Relaxed structures: CSe2

Hydrostatic pressure was applied to CSe2. The atoms and the lattice relaxed at each pressure.

CSe2 (Cmce), relaxed in SCAN+rVV10 (VASP):
{"group": "Cmce", "cell": {"a": 6.517, "b": 5.785, "c": 9.011}, "sites": [["C", "4a", 0, 0, 0], ["Se", "8f", 0, 0.2157, 0.1273]]}

CSe2 (Cmce), at 1.5 GPa, relaxed in HSE06+D3 (VASP) (doubtful: two programs disagree under rVV10):
{"group": "Cmce", "cell": {"a": 6.358, "b": 5.584, "c": 9.007}, "sites": [["C", "4a", 0, 0, 0], ["Se", "8f", 0, 0.2193, 0.1288]]}

CSe2 (Cmce), at 1.5 GPa, relaxed in rVV10 (VASP) (doubtful: two programs disagree under rVV10):
{"group": "Cmce", "cell": {"a": 6.161, "b": 5.528, "c": 8.813}, "sites": [["C", "4a", 0, 0, 0], ["Se", "8f", 0, 0.229, 0.1322]]}

CSe2 (Cmce), at 1.5 GPa, relaxed in r2SCAN+D3(BJ) (our DFT code) (doubtful: two programs disagree under rVV10):
{"group": "Cmce", "cell": {"a": 6.202, "b": 5.56, "c": 8.766}, "sites": [["C", "4a", 0, 0, 0], ["Se", "8f", 0, 0.2255, 0.1295]]}

CSe2 (Cmce), at 1.5 GPa, relaxed in LDA (GPAW):
{"group": "Cmce", "cell": {"a": 5.766, "b": 5.303, "c": 8.612}, "sites": [["C", "4a", 0, 0, 0], ["Se", "8f", 0, 0.2316, 0.1362]]}

CSe2 (Cmce), at 1.5 GPa, relaxed in SCAN+rVV10 (VASP):
{"group": "Cmce", "cell": {"a": 6.145, "b": 5.51, "c": 8.828}, "sites": [["C", "4a", 0, 0, 0], ["Se", "8f", 0, 0.2263, 0.1299]]}

CSe2 (Cmce), at 1.5 GPa, relaxed in PBEsol+D3(BJ) (SIESTA) (doubtful: it relaxed to a cell whose proportions differ from the given one's by over 8%):
{"group": "Cmce", "cell": {"a": 5.732, "b": 5.253, "c": 8.965}, "sites": [["C", "4a", 0, 0, 0], ["Se", "8f", 0, 0.2342, 0.1357]]}

CSe2 (Cmce), at 3 GPa, relaxed in LDA (GPAW):
{"group": "Cmce", "cell": {"a": 5.611, "b": 5.201, "c": 8.468}, "sites": [["C", "4a", 0, 0, 0], ["Se", "8f", 0, 0.2384, 0.1371]]}

CSe2 (Cmce), at 3 GPa, relaxed in SCAN+rVV10 (VASP):
{"group": "Cmce", "cell": {"a": 5.942, "b": 5.369, "c": 8.7}, "sites": [["C", "4a", 0, 0, 0], ["Se", "8f", 0, 0.2322, 0.1318]]}

CSe2 (Cmce), at 3 GPa, relaxed in PBEsol+D3(BJ) (SIESTA):
{"group": "Cmce", "cell": {"a": 5.584, "b": 5.16, "c": 8.787}, "sites": [["C", "4a", 0, 0, 0], ["Se", "8f", 0, 0.2409, 0.137]]}

CSe2 (Cmce), at 4.5 GPa, relaxed in HSE06+D3 (VASP) (doubtful: two programs disagree under rVV10):
{"group": "Cmce", "cell": {"a": 5.834, "b": 5.28, "c": 8.712}, "sites": [["C", "4a", 0, 0, 0], ["Se", "8f", 0, 0.2311, 0.1334]]}

CSe2 (Cmce), at 4.5 GPa, relaxed in rVV10 (VASP) (doubtful: two programs disagree under rVV10):
{"group": "Cmce", "cell": {"a": 5.821, "b": 5.317, "c": 8.597}, "sites": [["C", "4a", 0, 0, 0], ["Se", "8f", 0, 0.2386, 0.1349]]}

CSe2 (Cmce), at 4.5 GPa, relaxed in r2SCAN+D3(BJ) (our DFT code) (doubtful: two programs disagree under rVV10):
{"group": "Cmce", "cell": {"a": 5.81, "b": 5.299, "c": 8.556}, "sites": [["C", "4a", 0, 0, 0], ["Se", "8f", 0, 0.2355, 0.1331]]}

CSe2 (Cmce), at 4.5 GPa, relaxed in LDA (GPAW):
{"group": "Cmce", "cell": {"a": 5.492, "b": 5.126, "c": 8.354}, "sites": [["C", "4a", 0, 0, 0], ["Se", "8f", 0, 0.2437, 0.1378]]}

CSe2 (Cmce), at 4.5 GPa, relaxed in SCAN+rVV10 (VASP):
{"group": "Cmce", "cell": {"a": 5.802, "b": 5.289, "c": 8.557}, "sites": [["C", "4a", 0, 0, 0], ["Se", "8f", 0, 0.2364, 0.1334]]}

CSe2 (Cmce), at 4.5 GPa, relaxed in PBEsol+D3(BJ) (SIESTA):
{"group": "Cmce", "cell": {"a": 5.481, "b": 5.092, "c": 8.637}, "sites": [["C", "4a", 0, 0, 0], ["Se", "8f", 0, 0.247, 0.1376]]}

CSe2 (Cmce), at 6 GPa, relaxed in HSE06+D3 (VASP) (doubtful: two programs disagree under rVV10):
{"group": "Cmce", "cell": {"a": 5.668, "b": 5.182, "c": 8.633}, "sites": [["C", "4a", 0, 0, 0], ["Se", "8f", 0, 0.235, 0.1348]]}

CSe2 (Cmce), at 6 GPa, relaxed in rVV10 (VASP) (doubtful: two programs disagree under rVV10):
{"group": "Cmce", "cell": {"a": 5.715, "b": 5.252, "c": 8.49}, "sites": [["C", "4a", 0, 0, 0], ["Se", "8f", 0, 0.2426, 0.1357]]}

CSe2 (Cmce), at 6 GPa, relaxed in r2SCAN+D3(BJ) (our DFT code) (doubtful: two programs disagree under rVV10):
{"group": "Cmce", "cell": {"a": 5.687, "b": 5.221, "c": 8.465}, "sites": [["C", "4a", 0, 0, 0], ["Se", "8f", 0, 0.2393, 0.1343]]}

CSe2 (Cmce), at 6 GPa, relaxed in LDA (GPAW):
{"group": "Cmce", "cell": {"a": 5.415, "b": 5.107, "c": 8.131}, "sites": [["C", "4a", 0, 0, 0], ["Se", "8f", 0, 0.2492, 0.1387]]}

CSe2 (Cmce), at 6 GPa, relaxed in SCAN+rVV10 (VASP):
{"group": "Cmce", "cell": {"a": 5.684, "b": 5.217, "c": 8.462}, "sites": [["C", "4a", 0, 0, 0], ["Se", "8f", 0, 0.2402, 0.1344]]}

CSe2 (Cmce), at 6 GPa, relaxed in PBEsol+D3(BJ) (SIESTA):
{"group": "Cmce", "cell": {"a": 5.395, "b": 5.042, "c": 8.503}, "sites": [["C", "4a", 0, 0, 0], ["Se", "8f", 0, 0.2481, 0.6383]]}
